Relaxed structures: W2Se3Te

The Se and Te atoms of W2Se3Te were arranged in different patterns on the sites that they share. All patterns used one cell of 12 atoms with 8 of these sites, and the atoms and the lattice relaxed.

W2Se3Te (P-3m1), P-3m1 order with 20% unlike pairs, relaxed in PBE+D3(BJ):
{"group": "P-3m1", "cell": {"a": 3.332, "c": 26.071}, "sites": [["Se", "2d", "1/3", "2/3", 0.4424], ["Se", "2d", "1/3", "2/3", 0.8142], ["Se", "2d", "1/3", "2/3", 0.9419], ["Te", "2d", "1/3", "2/3", 0.3058], ["W", "2d", "1/3", "2/3", 0.1219], ["W", "2d", "1/3", "2/3", 0.621]]}

W2Se3Te (P3m1), P3m1 order with 20% unlike pairs, relaxed in PBE+D3(BJ):
{"group": "P3m1", "cell": {"a": 3.332, "c": 13.028}, "sites": [["Se", "1b", "1/3", "2/3", 0.1257], ["Se", "1b", "1/3", "2/3", 0.3813], ["Se", "1c", "2/3", "1/3", 0.6124], ["Te", "1c", "2/3", "1/3", 0.8856], ["W", "1b", "1/3", "2/3", 0.7391], ["W", "1c", "2/3", "1/3", 0.2534]]}

W2Se3Te (P-3m1), P-3m1 order with 5% unlike pairs, relaxed in PBE+D3(BJ):
{"group": "P-3m1", "cell": {"a": 3.332, "c": 26.08}, "sites": [["Se", "2d", "1/3", "2/3", 0.058], ["Se", "2d", "1/3", "2/3", 0.1857], ["Se", "2d", "1/3", "2/3", 0.6987], ["Te", "2d", "1/3", "2/3", 0.5623], ["W", "2d", "1/3", "2/3", 0.3646], ["W", "2d", "1/3", "2/3", 0.8782]]}
